Crystal record: VMoB3 (C2/m)

This crystal was built from V2B3 (Cmcm) by making a 2 + 2 superlattice of V and Mo (001) planes.

We optimised the atoms and lattice with plane-wave r2SCAN in our DFT code, keeping the symmetry. For comparison we relaxed it with the hybrid HSE06 (our DFT code), the machine-learned potential MACE-MPA-0 and SOGGA (VASP).

Computing times, on virtual CPUs of a shared AMD EPYC server
Method | k-points | One run
r2SCAN (our DFT code) | 11×6×11 | 3.8 min on 2 CPUs
SOGGA (VASP) | 11×6×11 | not given
HSE06 (our DFT code) | 10×6×10 | 5.2 min on 16 CPUs
MACE-MPA-0 | n/a | under 1 s on 1 CPU
One run is the wall time to compute the 20-atom cell from scratch, at fixed geometry with those k-points, plus any analysis of its bands, orbitals and charges, which differs between methods.

HSE06 tends to make a metal's bands too wide and its moments too large, so a GGA is often nearer to measurement. SOGGA is a GGA for solids, which keeps the gradient expansion to second order. The density of states is a broadened average over interpolated bands, and can be 20% or more from the value at the Fermi level itself.

Property | Method and value
Formation energy (eV/atom) | r2SCAN gives −0.626, HSE06 gives −0.661, MACE-MPA-0 gives −0.602, SOGGA gives −0.699
Volume per atom (Å³) | r2SCAN gives 8.81, HSE06 gives 8.67, MACE-MPA-0 gives 8.89, SOGGA gives 8.67
Bulk modulus (GPa) | MACE-MPA-0 gives 340
Density of states within 0.4 eV of E_F (states/eV per atom) | r2SCAN gives 0.37, HSE06 gives 0.28, SOGGA gives 0.38

It has no band gap in r2SCAN, and the states at the Fermi level are mainly V d and Mo d. It has none in HSE06 either.

At 0 K, MACE-MPA-0 finds no imaginary vibration in a supercell of 40 atoms.

data_VMoB3
_symmetry_space_group_name_H-M 'C2/m'
_symmetry_Int_Tables_number 12
_cell_length_a 18.742
_cell_length_b 3.1
_cell_length_c 6.063
_cell_angle_alpha 90
_cell_angle_beta 90.09
_cell_angle_gamma 90
loop_
_atom_site_label
_atom_site_fract_x
_atom_site_fract_y
_atom_site_fract_z
B1 0.3835 0 0.3689
B2 0.6179 0 0.1214
B3 0.4767 0 0.37
B4 0.5231 0 0.1209
B5 0.3301 0 0.6302
B6 0.3317 0 0.1192
Mo1 0.0707 0 0.3741
V1 0.0712 0 0.8761
Mo2 0.2036 0 0.6301
V2 0.2031 0 0.1223